Trigonal Ta3Nb4C7 from first principles

The starting structure is that of NbC (Fm-3m), with 3/7 of the Nb replaced by Ta in one ordered arrangement.

Structure relaxed by r2SCAN in our DFT code. Relaxed separately: PBEsol (our DFT code) and the machine-learned potential PET-MAD-S 1.6.

Computing times, on virtual CPUs of a shared AMD EPYC server
Method | k-points | One run
r2SCAN (our DFT code) | 12×12×12 | 1.6 min on 2 CPUs
r2SCAN (VASP) | 12×12×12 | not given
PBEsol (our DFT code) | 12×12×12 | 2.1 min on 1 CPU
r2SCAN+SOC (our DFT code) | 12×12×12 | 2 min on 8 CPUs
PET-MAD-S 1.6 | n/a | under 1 s on 1 CPU
One run is the wall time to compute the 14-atom cell from scratch, at fixed geometry with those k-points, plus any analysis of its bands, orbitals and charges, which differs between methods.

The formation energy's elemental references include diamond-cubic C. The density of states is a broadened average over interpolated bands, and can be 20% or more from the value at the Fermi level itself. The k-mesh alone can make changes of about 3% in the density of states, so its trend here is hardly resolved.

data_Ta3Nb4C7
_symmetry_space_group_name_H-M 'R-3m'
_symmetry_Int_Tables_number 166
_cell_length_a 3.163
_cell_length_b 3.163
_cell_length_c 54.254
_cell_angle_alpha 90
_cell_angle_beta 90
_cell_angle_gamma 120
loop_
_atom_site_label
_atom_site_fract_x
_atom_site_fract_y
_atom_site_fract_z
C1 0 0 0.5
C2 0 0 0.2147
C3 0 0 0.0718
C4 0 0 0.3567
Nb1 0 0 0.143
Nb2 0 0 0.2857
Ta1 0 0 0.4284
Ta2 0 0 0

At 0 K, PBEsol finds no imaginary vibration at the zone centre, though PET-MAD-S 1.6 finds it unstable, with imaginary vibration in a supercell of 56 atoms (down to 69i cm⁻¹).

Method | Formation energy (eV/atom) | Bulk modulus (GPa) | Density of states within 0.4 eV of E_F (states/eV per atom) | Shear modulus (GPa)
r2SCAN | −0.719 | n/a | 0.33 | n/a
PBEsol | −0.660 | 330 | 0.33 | 227
PET-MAD-S 1.6 | −0.717 | 232 | n/a | 130